Relaxed structures: Hf2Nb3WN6

In Hf2Nb3WN6, one W atom in 4 was replaced by V, Zr or Ta. All runs used one cell of 48 atoms, in which the atoms and the lattice relaxed.

V substituting for W in Hf2Nb3WN6 (P3m1), 1 in 4, relaxed in PBE:
{"group": "P3m1", "cell": {"a": 6.015, "c": 16.707}, "sites": [["Hf", "1c", "2/3", "1/3", 0.0836], ["Hf", "1c", "2/3", "1/3", 0.7494], ["Hf", "3d", 0.1662, 0.3324, 0.0841], ["Hf", "3d", 0.1667, 0.3333, 0.7494], ["N", "1b", "1/3", "2/3", 0.1751], ["N", "1b", "1/3", "2/3", 0.3306], ["N", "1b", "1/3", "2/3", 0.498], ["N", "1b", "1/3", "2/3", 0.6627], ["N", "1b", "1/3", "2/3", 0.8356], ["N", "1b", "1/3", "2/3", 0.9982], ["N", "3d", 0.3326, 0.1663, 0.4981], ["N", "3d", 0.3329, 0.1665, 0.9981], ["N", "3d", 0.3333, 0.1667, 0.8356], ["N", "3d", 0.3334, 0.1667, 0.6627], ["N", "3d", 0.3337, 0.1668, 0.1752], ["N", "3d", 0.3352, 0.1676, 0.3311], ["Nb", "1a", 0, 0, 0.5821], ["Nb", "1a", 0, 0, 0.9167], ["Nb", "1c", "2/3", "1/3", 0.4166], ["Nb", "3d", 0.0002, 0.5001, 0.5821], ["Nb", "3d", 0.0002, 0.5001, 0.9168], ["Nb", "3d", 0.1661, 0.3322, 0.416], ["V", "1a", 0, 0, 0.2507], ["W", "3d", 0.5008, 0.0016, 0.2511]]}

Zr substituting for W in Hf2Nb3WN6 (P3m1), 1 in 4, relaxed in PBE:
{"group": "P3m1", "cell": {"a": 6.04, "c": 16.759}, "sites": [["Hf", "1c", "2/3", "1/3", 0.0818], ["Hf", "1c", "2/3", "1/3", 0.7494], ["Hf", "3d", 0.1661, 0.3322, 0.0827], ["Hf", "3d", 0.1666, 0.3333, 0.7494], ["N", "1b", "1/3", "2/3", 0.1739], ["N", "1b", "1/3", "2/3", 0.3312], ["N", "1b", "1/3", "2/3", 0.4992], ["N", "1b", "1/3", "2/3", 0.6631], ["N", "1b", "1/3", "2/3", 0.8353], ["N", "1b", "1/3", "2/3", 0.9973], ["N", "3d", 0.3322, 0.1661, 0.9969], ["N", "3d", 0.3322, 0.1661, 0.4996], ["N", "3d", 0.3334, 0.1667, 0.6632], ["N", "3d", 0.3336, 0.1668, 0.8352], ["N", "3d", 0.345, 0.1725, 0.1715], ["N", "3d", 0.3468, 0.1734, 0.3336], ["Nb", "1a", 0, 0, 0.583], ["Nb", "1a", 0, 0, 0.9158], ["Nb", "1c", "2/3", "1/3", 0.4185], ["Nb", "3d", 0, 0.5, 0.5829], ["Nb", "3d", 0.0003, 0.5001, 0.9161], ["Nb", "3d", 0.1668, 0.3337, 0.4176], ["W", "3d", 0.0013, 0.5006, 0.251], ["Zr", "1a", 0, 0, 0.2519]]}

Ta substituting for W in Hf2Nb3WN6 (P3m1), 1 in 4, relaxed in PBE:
{"group": "P3m1", "cell": {"a": 6.023, "c": 16.782}, "sites": [["Hf", "1c", "2/3", "1/3", 0.0823], ["Hf", "1c", "2/3", "1/3", 0.7494], ["Hf", "3d", 0.1664, 0.3328, 0.0821], ["Hf", "3d", "1/6", 0.3333, 0.7494], ["N", "1b", "1/3", "2/3", 0.1745], ["N", "1b", "1/3", "2/3", 0.332], ["N", "1b", "1/3", "2/3", 0.4992], ["N", "1b", "1/3", "2/3", 0.6631], ["N", "1b", "1/3", "2/3", 0.8352], ["N", "1b", "1/3", "2/3", 0.9969], ["N", "3d", 0.3331, 0.1665, 0.9968], ["N", "3d", 0.3334, 0.1667, 0.6631], ["N", "3d", 0.3334, 0.1667, 0.4992], ["N", "3d", 0.3334, 0.1667, 0.8351], ["N", "3d", 0.3368, 0.1684, 0.3322], ["N", "3d", 0.337, 0.1685, 0.1738], ["Nb", "1a", 0, 0, 0.5829], ["Nb", "1a", 0, 0, 0.9156], ["Nb", "1c", "2/3", "1/3", 0.4178], ["Nb", "3d", 0.0001, 0.5, 0.9158], ["Nb", "3d", 0.1668, 0.3336, 0.418], ["Nb", "3d", 0.5, 0.0001, 0.5829], ["Ta", "1a", 0, 0, 0.2516], ["W", "3d", 0.0015, 0.5007, 0.2514]]}
